Crystal record: Pd2AgB (R3m)

The starting structure is a calculated one from the Alexandria database (agm005110775).

The geometry is from r2SCAN (our DFT code, 500 eV cutoff) under symmetry constraints. Values from the hybrid HSE06 (our DFT code) follow a separate relaxation.

Computing times, on virtual CPUs of a shared AMD EPYC server
Method | k-points | One run
r2SCAN (our DFT code) | 15×15×15 | 1.9 min on 1 CPU
SCAN (GPAW) | 15×15×15 | not given
HSE06 (our DFT code) | 12×12×12 | 80 s on 8 CPUs
RPA@r2SCAN (VASP) | n/a | not given
One run is the wall time to compute the 4-atom cell from scratch, at fixed geometry with those k-points, plus any analysis of its bands, orbitals and charges, which differs between methods. The RPA's time for a cell covers about twenty starts of its program, on the primitive cell and several k-meshes, which count as one run.

The plasma energy is the unscreened one, from the bands' slopes on the Fermi surface, which was sampled on a fine grid of its own, and not on the k-mesh. It is not the plasmon's energy, which is shifted by transitions between bands. Among metals that have been measured, Drude fits to optical data mostly come within 10% of such values for simple and noble metals. They are up to about 40% lower for transition metals and their compounds, and lower still for strongly correlated ones. The mean over directions is a root mean square. The resistivity is only the part that phonons cause in a perfect, ordered crystal, by the Boltzmann equation with harmonic phonons and no thermal expansion. In tests, half of 74 compounds measured 1.1 to 2 times r2SCAN's value, or 1.2 to 2.1 times PBEsol's, in part from their defects. A quarter measured more, carbides often several times as much, and a few about a third less than was computed. The mean over directions is the inverse of the mean conductivity, and is near a polycrystal's value. HSE06 tends to make a metal's bands too wide and its moments too large, so a GGA is often nearer to measurement.

The crystal is trigonal (R3m). Its primitive cell in POSCAR format:
Pd2AgB
1.0
3.0967 0 0
-1.5483 -2.6818 0
0 1.7879 -6.7793
B Pd Ag
1 2 1
Direct
0.6106 0.2211 0.8317
0.9998 0.9995 0.9993
0.2211 0.4421 0.6632
0.444 0.888 0.332

Property | r2SCAN | HSE06
Formation energy (eV/atom) | −0.149 | −0.249
Volume per atom (Å³) | 14.08 | 14.08
Resistivity from phonons at 300 K (mean over directions), in μΩ cm | 7.69 | n/a
Drude plasma energy (mean over directions), in eV | 5.74 | n/a

It has no band gap in r2SCAN. It has none in HSE06 either. VdW-DF2 in the program VASP disagrees on the volume per atom, giving 15.77 Å³.

At 0 K, r2SCAN finds no imaginary vibration in a supercell of 500 atoms. The RPA's numerical error is about 5 meV per atom in a crystal with a clear gap and 15 in one without, or at times three times that, so it doesn't resolve smaller differences. In RPA@r2SCAN (VASP), at the r2SCAN geometry, this crystal's formation energy from the elements is −0.111 eV/atom.